Relaxed structures: CoNiSi2

Films of CoNiSi2 with (001) faces were cut to different thicknesses. Each has the bulk's composition, and bare surfaces. The in-plane lattice was held at the bulk's, and all atoms relaxed.

The (001) surface of CoNiSi2 (P21), 4.5 Å film, relaxed in PBE:
8
Lattice="4.4596 0 0 0 4.4666 0 0 0 16.1638" pbc="T T F"
Si 3.974 0.693 6.669
Ni 1.777 1.561 6.74
Si 1.779 3.788 7.186
Co 4.017 2.891 7.374
Co 0.488 0.658 8.79
Si 2.725 1.555 8.978
Ni 2.727 3.795 9.424
Si 0.53 2.926 9.494

The (001) surface of CoNiSi2 (P21), 4.5 Å film, relaxed in r2SCAN:
8
Lattice="4.4107 0 0 0 4.4167 0 0 0 16.1638" pbc="T T F"
Si 3.927 0.682 6.683
Ni 1.754 1.547 6.761
Si 1.758 3.749 7.192
Co 3.973 2.855 7.385
Co 0.483 0.647 8.779
Si 2.697 1.541 8.972
Ni 2.701 3.755 9.403
Si 0.528 2.89 9.481

The (001) surface of CoNiSi2 (P21), 8.9 Å film, relaxed in PBE:
16
Lattice="4.4596 0 0 0 4.4666 0 0 0 20.6321" pbc="T T F"
Si 3.979 0.707 6.597
Ni 1.733 1.566 6.666
Si 1.761 3.799 7.167
Co 3.965 2.906 7.458
Co 0.481 0.632 8.818
Si 2.68 1.522 8.762
Si 0.436 2.908 9.573
Ni 2.686 3.826 9.667
Ni 1.841 1.593 10.965
Si 4.091 0.675 11.059
Co 4.047 2.866 11.814
Si 1.847 3.755 11.87
Co 0.562 0.673 13.174
Si 2.766 1.565 13.465
Si 0.548 2.94 14.035
Ni 2.794 3.799 13.966

The (001) surface of CoNiSi2 (P21), 8.9 Å film, relaxed in r2SCAN:
16
Lattice="4.4107 0 0 0 4.4167 0 0 0 20.6321" pbc="T T F"
Si 3.942 0.697 6.639
Ni 1.722 1.554 6.709
Si 1.752 3.763 7.202
Co 3.932 2.874 7.49
Co 0.479 0.623 8.834
Si 2.656 1.505 8.779
Si 0.435 2.872 9.586
Ni 2.659 3.779 9.671
Si 4.042 0.663 11.046
Ni 1.819 1.57 10.961
Co 3.998 2.832 11.798
Si 1.821 3.713 11.853
Co 0.546 0.666 13.142
Si 2.726 1.555 13.43
Ni 2.756 3.762 13.923
Si 0.536 2.906 13.994

The (001) surface of CoNiSi2 (P21), 13.4 Å film, relaxed in PBE:
24
Lattice="4.4596 0 0 0 4.4666 0 0 0 25.1003" pbc="T T F"
Si 3.987 0.717 6.572
Ni 1.733 1.576 6.653
Si 1.759 3.812 7.138
Co 3.967 2.914 7.457
Si 2.682 1.513 8.739
Co 0.482 0.634 8.821
Si 0.436 2.91 9.568
Ni 2.694 3.817 9.673
Si 4.091 0.679 11.022
Ni 1.825 1.588 10.967
Co 4.023 2.876 11.89
Si 1.836 3.765 11.863
Co 0.527 0.643 13.21
Si 2.714 1.531 13.237
Si 0.458 2.912 14.078
Ni 2.725 3.822 14.133
Ni 1.856 1.584 15.427
Si 4.113 0.676 15.532
Co 4.068 2.867 16.279
Si 1.868 3.746 16.362
Co 0.582 0.68 17.643
Si 2.791 1.578 17.962
Ni 2.817 3.81 18.447
Si 0.562 2.95 18.528

The (001) surface of CoNiSi2 (P21), 13.4 Å film, relaxed in r2SCAN:
24
Lattice="4.4107 0 0 0 4.4167 0 0 0 25.1003" pbc="T T F"
Si 3.952 0.71 6.64
Ni 1.724 1.568 6.722
Si 1.751 3.779 7.199
Co 3.935 2.883 7.516
Si 2.66 1.495 8.781
Co 0.481 0.625 8.864
Si 0.435 2.874 9.61
Ni 2.666 3.768 9.7
Si 4.043 0.666 11.038
Ni 1.807 1.565 10.987
Co 3.981 2.844 11.897
Si 1.816 3.722 11.871
Co 0.519 0.635 13.203
Si 2.684 1.514 13.229
Si 0.457 2.875 14.062
Ni 2.693 3.773 14.114
Ni 1.834 1.56 15.4
Si 4.065 0.666 15.49
Co 4.018 2.834 16.237
Si 1.84 3.704 16.319
Co 0.565 0.675 17.584
Si 2.749 1.57 17.902
Ni 2.776 3.776 18.379
Si 0.548 2.918 18.461

The (001) surface of CoNiSi2 (P21), 17.9 Å film, relaxed in PBE:
32
Lattice="4.4596 0 0 0 4.4666 0 0 0 29.5686" pbc="T T F"
Si 3.992 0.723 6.576
Ni 1.738 1.583 6.656
Si 1.763 3.819 7.133
Co 3.972 2.92 7.455
Si 2.685 1.52 8.741
Co 0.486 0.639 8.824
Si 0.441 2.914 9.567
Ni 2.696 3.822 9.67
Si 4.094 0.682 11.02
Ni 1.828 1.589 10.972
Co 4.026 2.88 11.89
Si 1.835 3.766 11.858
Co 0.528 0.643 13.22
Si 2.718 1.525 13.226
Si 0.46 2.907 14.078
Ni 2.727 3.8 14.137
Ni 1.845 1.567 15.432
Si 4.112 0.673 15.491
Co 4.044 2.877 16.348
Si 1.854 3.758 16.343
Co 0.546 0.647 17.679
Si 2.737 1.533 17.711
Si 0.478 2.915 18.548
Ni 2.745 3.822 18.597
Ni 1.876 1.589 19.899
Si 4.131 0.681 20.001
Co 4.087 2.873 20.745
Si 1.887 3.754 20.828
Co 0.6 0.687 22.113
Si 2.809 1.585 22.435
Ni 2.834 3.816 22.913
Si 0.581 2.956 22.993

The (001) surface of CoNiSi2 (P21), 17.9 Å film, relaxed in r2SCAN:
32
Lattice="4.4107 0 0 0 4.4167 0 0 0 29.5686" pbc="T T F"
Si 3.958 0.716 6.669
Ni 1.73 1.575 6.75
Si 1.756 3.786 7.221
Co 3.941 2.89 7.539
Si 2.665 1.504 8.809
Co 0.486 0.632 8.891
Si 0.44 2.879 9.635
Ni 2.67 3.775 9.724
Ni 1.81 1.566 11.016
Si 4.047 0.67 11.062
Co 3.986 2.849 11.922
Si 1.816 3.725 11.893
Co 0.52 0.636 13.24
Si 2.689 1.508 13.242
Si 0.46 2.87 14.088
Ni 2.697 3.752 14.141
Ni 1.825 1.543 15.428
Si 4.062 0.662 15.48
Co 4.002 2.845 16.329
Si 1.833 3.716 16.326
Co 0.536 0.64 17.647
Si 2.706 1.516 17.676
Si 0.475 2.878 18.506
Ni 2.712 3.775 18.553
Ni 1.852 1.566 19.845
Si 4.082 0.671 19.933
Co 4.036 2.84 20.677
Si 1.857 3.712 20.76
Co 0.581 0.682 22.029
Si 2.766 1.578 22.347
Ni 2.792 3.783 22.819
Si 0.564 2.925 22.9
